Relaxed structures: SnSi5C6

Biaxial strain was applied to SnSi5C6 in the (10-10) plane. Positive strain is tensile. Indices refer to the conventional cell of the ordered crystal (P3m1). The atoms and the rest of the lattice relaxed, so that the only stress is the imposed one.

SnSi5C6 (P3m1), -1.5% biaxial strain in the (10-10) plane, relaxed in r2SCAN (VASP):
{"group": "Cm", "cell": {"a": 5.502, "b": 3.112, "c": 15.356, "beta": 90.02}, "sites": [["C", "2a", 0.1684, 0.5, 0.274], ["C", "2a", 0.1684, 0.5, 0.9554], ["C", "2a", 0.3288, 0, 0.6344], ["C", "2a", 0.3381, 0, 0.1168], ["C", "2a", 0.4986, 0.5, 0.4745], ["C", "2a", 0.4986, 0.5, 0.7949], ["Si", "2a", 0.1667, 0.5, 0.834], ["Si", "2a", 0.1699, 0.5, 0.1555], ["Si", "2a", 0.3305, 0, 0.5125], ["Si", "2a", 0.3365, 0, 0.995], ["Si", "2a", 0.497, 0.5, 0.6734], ["Sn", "2a", 0.4985, 0.5, 0.3334]]}

SnSi5C6 (P3m1), -1.5% biaxial strain in the (10-10) plane, relaxed in PBEsol (VASP):
{"group": "Cm", "cell": {"a": 5.505, "b": 3.112, "c": 15.35, "beta": 90.01}, "sites": [["C", "2a", 0.1685, 0.5, 0.9555], ["C", "2a", 0.1685, 0.5, 0.2743], ["C", "2a", 0.3284, 0, 0.6344], ["C", "2a", 0.3385, 0, 0.117], ["C", "2a", 0.4985, 0.5, 0.7949], ["C", "2a", 0.4986, 0.5, 0.4744], ["Si", "2a", 0.1668, 0.5, 0.8338], ["Si", "2a", 0.1701, 0.5, 0.1555], ["Si", "2a", 0.3302, 0, 0.5123], ["Si", "2a", 0.3368, 0, 0.9949], ["Si", "2a", 0.4968, 0.5, 0.6732], ["Sn", "2a", 0.4984, 0.5, 0.3337]]}

SnSi5C6 (P3m1), -0.75% biaxial strain in the (10-10) plane, relaxed in r2SCAN (VASP):
{"group": "Cm", "cell": {"a": 5.487, "b": 3.136, "c": 15.473, "beta": 90.01}, "sites": [["C", "2a", 0.1675, 0.5, 0.2739], ["C", "2a", 0.1675, 0.5, 0.9553], ["C", "2a", 0.3311, 0, 0.6343], ["C", "2a", 0.3356, 0, 0.1167], ["C", "2a", 0.4993, 0.5, 0.4744], ["C", "2a", 0.4993, 0.5, 0.7948], ["Si", "2a", 0.1667, 0.5, 0.8341], ["Si", "2a", 0.1683, 0.5, 0.1557], ["Si", "2a", 0.3319, 0, 0.5126], ["Si", "2a", 0.3349, 0, 0.9951], ["Si", "2a", 0.4985, 0.5, 0.6736], ["Sn", "2a", 0.4992, 0.5, 0.3334]]}

SnSi5C6 (P3m1), -0.75% biaxial strain in the (10-10) plane, relaxed in PBEsol (VASP):
{"group": "Cm", "cell": {"a": 5.488, "b": 3.135, "c": 15.467, "beta": 90.01}, "sites": [["C", "2a", 0.1676, 0.5, 0.9554], ["C", "2a", 0.1676, 0.5, 0.2742], ["C", "2a", 0.3309, 0, 0.6343], ["C", "2a", 0.3358, 0, 0.1168], ["C", "2a", 0.4993, 0.5, 0.7948], ["C", "2a", 0.4993, 0.5, 0.4743], ["Si", "2a", 0.1667, 0.5, 0.834], ["Si", "2a", 0.1683, 0.5, 0.1557], ["Si", "2a", 0.3318, 0, 0.5124], ["Si", "2a", 0.335, 0, 0.995], ["Si", "2a", 0.4984, 0.5, 0.6733], ["Sn", "2a", 0.4992, 0.5, 0.3337]]}

SnSi5C6 (P3m1), +0.75% biaxial strain in the (10-10) plane, relaxed in r2SCAN (VASP):
{"group": "Cm", "cell": {"a": 5.459, "b": 3.183, "c": 15.707, "beta": 90.01}, "sites": [["C", "2a", 0.1646, 0.5, 0.6342], ["C", "2a", 0.1689, 0.5, 0.1165], ["C", "2a", 0.3341, 0, 0.9551], ["C", "2a", 0.3342, 0, 0.2737], ["C", "2a", 0.4993, 0.5, 0.4744], ["C", "2a", 0.4994, 0.5, 0.7946], ["Si", "2a", 0.1653, 0.5, 0.5128], ["Si", "2a", 0.1681, 0.5, 0.9952], ["Si", "2a", 0.3333, 0, 0.8343], ["Si", "2a", 0.3349, 0, 0.1559], ["Si", "2a", 0.4986, 0.5, 0.6738], ["Sn", "2a", 0.4993, 0.5, 0.3332]]}

SnSi5C6 (P3m1), +0.75% biaxial strain in the (10-10) plane, relaxed in PBEsol (VASP):
{"group": "Cm", "cell": {"a": 5.456, "b": 3.183, "c": 15.701, "beta": 90.01}, "sites": [["C", "2a", 0.1644, 0.5, 0.6341], ["C", "2a", 0.1691, 0.5, 0.1166], ["C", "2a", 0.3342, 0, 0.9552], ["C", "2a", 0.3342, 0, 0.274], ["C", "2a", 0.4993, 0.5, 0.7946], ["C", "2a", 0.4993, 0.5, 0.4742], ["Si", "2a", 0.1652, 0.5, 0.5125], ["Si", "2a", 0.1683, 0.5, 0.9952], ["Si", "2a", 0.3334, 0, 0.8342], ["Si", "2a", 0.3349, 0, 0.156], ["Si", "2a", 0.4985, 0.5, 0.6736], ["Sn", "2a", 0.4992, 0.5, 0.3335]]}

SnSi5C6 (P3m1), +1.5% biaxial strain in the (10-10) plane, relaxed in r2SCAN (VASP):
{"group": "Cm", "cell": {"a": 5.446, "b": 3.207, "c": 15.824, "beta": 90.02}, "sites": [["C", "2a", 0.1626, 0.5, 0.6342], ["C", "2a", 0.1709, 0.5, 0.1164], ["C", "2a", 0.3349, 0, 0.9551], ["C", "2a", 0.3351, 0, 0.2735], ["C", "2a", 0.4987, 0.5, 0.4744], ["C", "2a", 0.4988, 0.5, 0.7946], ["Si", "2a", 0.1641, 0.5, 0.5129], ["Si", "2a", 0.1694, 0.5, 0.9953], ["Si", "2a", 0.3333, 0, 0.8345], ["Si", "2a", 0.3363, 0, 0.156], ["Si", "2a", 0.4973, 0.5, 0.6739], ["Sn", "2a", 0.4986, 0.5, 0.3331]]}

SnSi5C6 (P3m1), +1.5% biaxial strain in the (10-10) plane, relaxed in PBEsol (VASP):
{"group": "Cm", "cell": {"a": 5.442, "b": 3.207, "c": 15.818, "beta": 90.02}, "sites": [["C", "2a", 0.1622, 0.5, 0.634], ["C", "2a", 0.1713, 0.5, 0.1165], ["C", "2a", 0.335, 0, 0.9552], ["C", "2a", 0.3351, 0, 0.2738], ["C", "2a", 0.4986, 0.5, 0.7946], ["C", "2a", 0.4987, 0.5, 0.4741], ["Si", "2a", 0.1638, 0.5, 0.5126], ["Si", "2a", 0.1698, 0.5, 0.9953], ["Si", "2a", 0.3334, 0, 0.8344], ["Si", "2a", 0.3365, 0, 0.1561], ["Si", "2a", 0.4971, 0.5, 0.6737], ["Sn", "2a", 0.4985, 0.5, 0.3334]]}

SnSi5C6 (P3m1), +1.5% biaxial strain in the (10-10) plane, other dimensions held, relaxed in r2SCAN (VASP):
{"group": "Cm", "cell": {"a": 5.472, "b": 3.207, "c": 15.824, "beta": 90.0}, "sites": [["C", "2a", 0.1637, 0.5, 0.3658], ["C", "2a", 0.1698, 0.5, 0.8835], ["C", "2a", 0.3345, 0, 0.0449], ["C", "2a", 0.3346, 0, 0.7264], ["C", "2a", 0.499, 0.5, 0.5256], ["C", "2a", 0.4991, 0.5, 0.2054], ["Si", "2a", 0.1648, 0.5, 0.4872], ["Si", "2a", 0.1687, 0.5, 0.0047], ["Si", "2a", 0.3333, 0, 0.1656], ["Si", "2a", 0.3355, 0, 0.8439], ["Si", "2a", 0.498, 0.5, 0.3261], ["Sn", "2a", 0.4989, 0.5, 0.667]]}

SnSi5C6 (P3m1), +1.5% biaxial strain in the (10-10) plane, other dimensions held, relaxed in PBEsol (VASP):
{"group": "Cm", "cell": {"a": 5.472, "b": 3.207, "c": 15.818, "beta": 90.0}, "sites": [["C", "2a", 0.0009, 0, 0.4741], ["C", "2a", 0.001, 0, 0.7946], ["C", "2a", 0.1654, 0.5, 0.2739], ["C", "2a", 0.1655, 0.5, 0.9552], ["C", "2a", 0.33, 0, 0.1166], ["C", "2a", 0.3365, 0, 0.634], ["Si", "2a", 0.0021, 0, 0.6737], ["Si", "2a", 0.1644, 0.5, 0.1561], ["Si", "2a", 0.1666, 0.5, 0.8343], ["Si", "2a", 0.3312, 0, 0.9953], ["Si", "2a", 0.3353, 0, 0.5126], ["Sn", "2a", 0.0011, 0, 0.3333]]}
